Computed properties of Mg3RhZn8 (R3m)

The starting structure is a calculated one from the Alexandria database (agm003586549).

r2SCAN: meta-GGA DFT (our DFT code), gave the structure
PBEsol: plane-wave DFT (our DFT code), relaxed for itself
PET-MAD-S 1.6: machine-learned potential, relaxed for itself

Computing times, on virtual CPUs of a shared AMD EPYC server
Method | k-points | One run
r2SCAN (our DFT code) | 7×7×7 | 97 s on 1 CPU
r2SCAN (VASP) | 7×7×7 | not given
PBEsol (our DFT code) | 7×7×7 | 69 s on 1 CPU
LAK (VASP) | 7×7×7 | not given
SCAN+rVV10 (VASP) | 7×7×7 | not given
HSE06 (our DFT code) | 7×7×7 | 52 s on 16 CPUs
PET-MAD-S 1.6 | n/a | under 1 s on 1 CPU
One run is the wall time to compute the 12-atom cell from scratch, at fixed geometry with those k-points, plus any analysis of its bands, orbitals and charges, which differs between methods.

The density of states is a broadened average over interpolated bands, and can be 20% or more from the value at the Fermi level itself.

The crystal is trigonal (R3m). Its primitive cell in POSCAR format:
Mg3RhZn8
1.0
2.5177 4.3607 0
-2.5177 4.3607 0
0 -2.9072 8.2161
Mg Zn Rh
3 8 1
Direct
0.9998 0.9998 0.9994
0.8706 0.8706 0.6117
0.4876 0.4876 0.4628
0.6833 0.6833 0.0498
0.1834 0.1834 0.5502
0.9311 0.4306 0.2927
0.4306 0.9311 0.2927
0.9311 0.9311 0.2927
0.4333 0.9398 0.8063
0.9398 0.4333 0.8063
0.4333 0.4333 0.8063
0.3699 0.3699 0.1096

At 0 K, PBEsol finds no imaginary vibration at the zone centre.

Property | Method and value
Formation energy (eV/atom) | r2SCAN gives −0.215, PBEsol gives −0.193, PET-MAD-S 1.6 gives −0.236
Bulk modulus (GPa) | PBEsol gives 94, PET-MAD-S 1.6 gives 81
Density of states within 0.4 eV of E_F (states/eV per atom) | r2SCAN gives 0.21, PBEsol gives 0.23
Shear modulus (GPa) | PBEsol gives 58, PET-MAD-S 1.6 gives 47

With 10×10×10 k-points in place of 7×7×7, r2SCAN gives a density of states within 0.4 eV of E_F of 0.23 states/eV per atom.